Relaxed structures: Nb3Au

In Nb3Au, every Au atom was replaced by Cu or Ag. Each began in the structure of Nb3Au, and the atoms and the lattice relaxed within its symmetry.

Nb3Au (Pm-3n), relaxed in LDA (Quantum ESPRESSO):
{"group": "Pm-3n", "cell": {"a": 5.138}, "sites": [["Au", "2a", 0, 0, 0], ["Nb", "6c", 0, 0.5, 0.25]]}

Nb3Au (Pm-3n), relaxed in r2SCAN-L (VASP):
{"group": "Pm-3n", "cell": {"a": 5.232}, "sites": [["Au", "2a", 0, 0, 0], ["Nb", "6c", 0, 0.5, 0.25]]}

Nb3Au (Pm-3n), relaxed in HSEsol (our DFT code):
{"group": "Pm-3n", "cell": {"a": 5.163}, "sites": [["Au", "2a", 0, 0, 0], ["Nb", "6c", 0, 0.5, 0.25]]}

Nb3Au (Pm-3n), relaxed in HSE06 (our DFT code):
{"group": "Pm-3n", "cell": {"a": 5.201}, "sites": [["Au", "2a", 0, 0, 0], ["Nb", "6c", 0, 0.5, 0.25]]}

Nb3Au (Pm-3n), relaxed in optB88-vdW (SIESTA):
{"group": "Pm-3n", "cell": {"a": 5.237}, "sites": [["Au", "2a", 0, 0, 0], ["Nb", "6c", 0, 0.5, 0.25]]}

Nb3Cu (Pm-3n), relaxed in PBEsol (our DFT code):
{"group": "Pm-3n", "cell": {"a": 5.062}, "sites": [["Cu", "2a", 0, 0, 0], ["Nb", "6c", 0, 0.5, 0.25]]}

Nb3Cu (Pm-3n), relaxed in LDA (Quantum ESPRESSO):
{"group": "Pm-3n", "cell": {"a": 5.019}, "sites": [["Cu", "2a", 0, 0, 0], ["Nb", "6c", 0, 0.5, 0.25]]}

Nb3Cu (Pm-3n), relaxed in r2SCAN-L (VASP):
{"group": "Pm-3n", "cell": {"a": 5.116}, "sites": [["Cu", "2a", 0, 0, 0], ["Nb", "6c", 0, 0.5, 0.25]]}

Nb3Cu (Pm-3n), relaxed in HSE06 (our DFT code):
{"group": "Pm-3n", "cell": {"a": 5.093}, "sites": [["Cu", "2a", 0, 0, 0], ["Nb", "6c", 0, 0.5, 0.25]]}

Nb3Ag (Pm-3n), relaxed in PBEsol (our DFT code):
{"group": "Pm-3n", "cell": {"a": 5.18}, "sites": [["Ag", "2a", 0, 0, 0], ["Nb", "6c", 0, 0.5, 0.25]]}

Nb3Ag (Pm-3n), relaxed in LDA (Quantum ESPRESSO):
{"group": "Pm-3n", "cell": {"a": 5.14}, "sites": [["Ag", "2a", 0, 0, 0], ["Nb", "6c", 0, 0.5, 0.25]]}

Nb3Ag (Pm-3n), relaxed in r2SCAN-L (VASP):
{"group": "Pm-3n", "cell": {"a": 5.238}, "sites": [["Ag", "2a", 0, 0, 0], ["Nb", "6c", 0, 0.5, 0.25]]}

Nb3Ag (Pm-3n), relaxed in HSEsol (our DFT code):
{"group": "Pm-3n", "cell": {"a": 5.17}, "sites": [["Ag", "2a", 0, 0, 0], ["Nb", "6c", 0, 0.5, 0.25]]}

Nb3Ag (Pm-3n), relaxed in HSE06 (our DFT code):
{"group": "Pm-3n", "cell": {"a": 5.211}, "sites": [["Ag", "2a", 0, 0, 0], ["Nb", "6c", 0, 0.5, 0.25]]}

Nb3Ag (Pm-3n), relaxed in optB88-vdW (SIESTA):
{"group": "Pm-3n", "cell": {"a": 5.243}, "sites": [["Ag", "2a", 0, 0, 0], ["Nb", "6c", 0, 0.5, 0.25]]}

Nb3Cu (Pm-3n), held on the lattice of Nb3Au, relaxed in r2SCAN (our DFT code):
{"group": "Pm-3n", "cell": {"a": 5.217}, "sites": [["Cu", "2a", 0, 0, 0], ["Nb", "6c", 0, 0.5, 0.25]]}

Nb3Cu (Pm-3n), held on the lattice of Nb3Au, relaxed in PBEsol (our DFT code):
{"group": "Pm-3n", "cell": {"a": 5.175}, "sites": [["Cu", "2a", 0, 0, 0], ["Nb", "6c", 0, 0.5, 0.25]]}

Nb3Cu (Pm-3n), held on the lattice of Nb3Au, relaxed in LDA (Quantum ESPRESSO):
{"group": "Pm-3n", "cell": {"a": 5.138}, "sites": [["Cu", "2a", 0, 0, 0], ["Nb", "6c", 0, 0.5, 0.25]]}

Nb3Cu (Pm-3n), held on the lattice of Nb3Au, relaxed in r2SCAN-L (VASP):
{"group": "Pm-3n", "cell": {"a": 5.232}, "sites": [["Cu", "2a", 0, 0, 0], ["Nb", "6c", 0, 0.5, 0.25]]}

Nb3Cu (Pm-3n), held on the lattice of Nb3Au, relaxed in HSE06 (our DFT code):
{"group": "Pm-3n", "cell": {"a": 5.201}, "sites": [["Cu", "2a", 0, 0, 0], ["Nb", "6c", 0, 0.5, 0.25]]}
